Hexagonal TiPdAl from first principles

This crystal was derived from TiIrAl (P-62m) by replacing Ir by Pd.

How was it computed?
Structure relaxed by PBEsol in our DFT code. Relaxed separately: the hybrid HSE06 (our DFT code).

Computing times, on virtual CPUs of a shared AMD EPYC server
Method | k-points | One run
PBEsol (our DFT code) | 5×5×11 | 29 s on 1 CPU
r2SCAN (our DFT code) | 5×5×11 | 54 s on 1 CPU
MS-PBEl (VASP) | 5×5×11 | not given
HISS+SOC (our DFT code) | 5×5×10 | 6.8 min on 16 CPUs
HSE06 (our DFT code) | 5×5×10 | 2.1 min on 6 CPUs
One run is the wall time to compute the 9-atom cell from scratch, at fixed geometry with those k-points, plus any analysis of its bands, orbitals and charges, which differs between methods.

The resistivity is only the part that phonons cause in a perfect, ordered crystal, by the Boltzmann equation with harmonic phonons and no thermal expansion. In tests, half of 74 compounds measured 1.1 to 2 times r2SCAN's value, or 1.2 to 2.1 times PBEsol's, in part from their defects. A quarter measured more, carbides often several times as much, and a few about a third less than was computed. With a mean free path under about 3 nm a real metal's resistivity begins to saturate. That is left out, and may be why PBEsol puts titanium's and vanadium's about 25% high. Vanadium's is 60% high in r2SCAN, which makes its coupling too strong. The mean over directions is the inverse of the mean conductivity, and is near a polycrystal's value. HSE06 tends to make a metal's bands too wide and its moments too large, so a GGA is often nearer to measurement.

Where are the atoms?
The crystal is hexagonal (P-62m). Its primitive cell in extended XYZ format, in Å:
9
Lattice="7.3399 0 0 -3.67 6.3566 0 0 0 2.934" pbc="T T T"
Al -1.049 1.816 1.467
Al 2.097 0 1.467
Al 2.621 4.54 1.467
Ti -2.277 3.943 0
Ti 4.553 0 0
Ti 1.393 2.413 0
Pd 0 0 0
Pd 3.67 2.119 1.467
Pd 0 4.238 1.467

What is known of its stability?
At 0 K, PBEsol finds no imaginary vibration in a supercell of 144 atoms.

What does the calculation predict?
Property | Method and value
Formation energy (eV/atom) | PBEsol gives −0.662, HSE06 gives −0.735
Volume per atom (Å³) | PBEsol gives 15.21, HSE06 gives 15.46
Resistivity from phonons at 300 K (mean over directions), in μΩ cm | PBEsol gives 82
Bulk modulus (GPa) | PBEsol gives 142

It has no band gap in PBEsol, and the states at the Fermi level are mainly Ti d. It has none in HISS+SOC or HSE06 either.